Trigonal V2SiGeO4 from first principles

V2SiGeO4 was derived from VGeO2 (R-3m) by making a 1 + 1 superlattice of Ge and Si (0001) planes (on the ordered crystal's own axes).

Method
Structure relaxed by r2SCAN in the program VASP. Relaxed separately: the machine-learned potential PET-OMat-S.

Computing times, on virtual CPUs of a shared Intel Xeon server
Method | k-points | One run
r2SCAN (VASP) | 15×15×15 | not given
HSE06 (VASP) | 8×8×8 | not given
PET-OMat-S | n/a | under 1 s on 1 CPU
PBEsol+DMFT (w2dynamics) | 14×14×14 | 8.5 min on 8 CPUs
One run is the wall time to compute the 8-atom cell from scratch, at fixed geometry with those k-points, plus any analysis of its bands, orbitals and charges, which differs between methods. DMFT's k-points and times are for primitive cells, which can have fewer atoms, and one run covers its bands and all the iterations of its loop.

A machine-learned potential finds that this structure, once disturbed, distorts and gains at least 44 meV per atom. The density of states is a broadened average over interpolated bands, and can be 20% or more from the value at the Fermi level itself.

Properties
Formation energy (eV/atom): r2SCAN gives −1.780
Volume per atom (Å³): r2SCAN gives 10.54, PET-OMat-S gives 12.25
Bulk modulus (GPa): PET-OMat-S gives 125
Density of states within 0.4 eV of E_F (states/eV per atom): r2SCAN gives 0.59

It has no band gap in r2SCAN, and the states at the Fermi level are mainly V d. Dynamical mean-field theory (PBEsol+DMFT in w2dynamics; U = 5.8 eV and J = 0.64 eV on V d; a static U of 8 eV on O p) describes the paramagnet at 600 K. Such results depend on U and J, and some true Mott insulators stay metals. The paramagnet is a metal whose quasiparticles are damped, so its mass enhancement is rough. It has a mass enhancement of 2.5 and unscreened d moments of up to 1.1 μB.

Stability
At 0 K, PET-OMat-S finds it unstable, with imaginary vibration in a supercell of 32 atoms (down to 92i cm⁻¹).

Structure
The crystal is trigonal (R-3m). Its primitive cell in extended XYZ format, in Å:
8
Lattice="1.3847 -2.3984 0 -2.7695 0 0 1.3847 0.7995 -12.692" pbc="T T T"
O 0 -1.599 -10.896
O -1.385 -0.799 -4.186
O 1.385 -0.799 -8.506
O 0 0 -1.796
V 0 0 -9.657
V 0 -1.599 -3.035
Si 0 0 0
Ge 1.385 -0.799 -6.346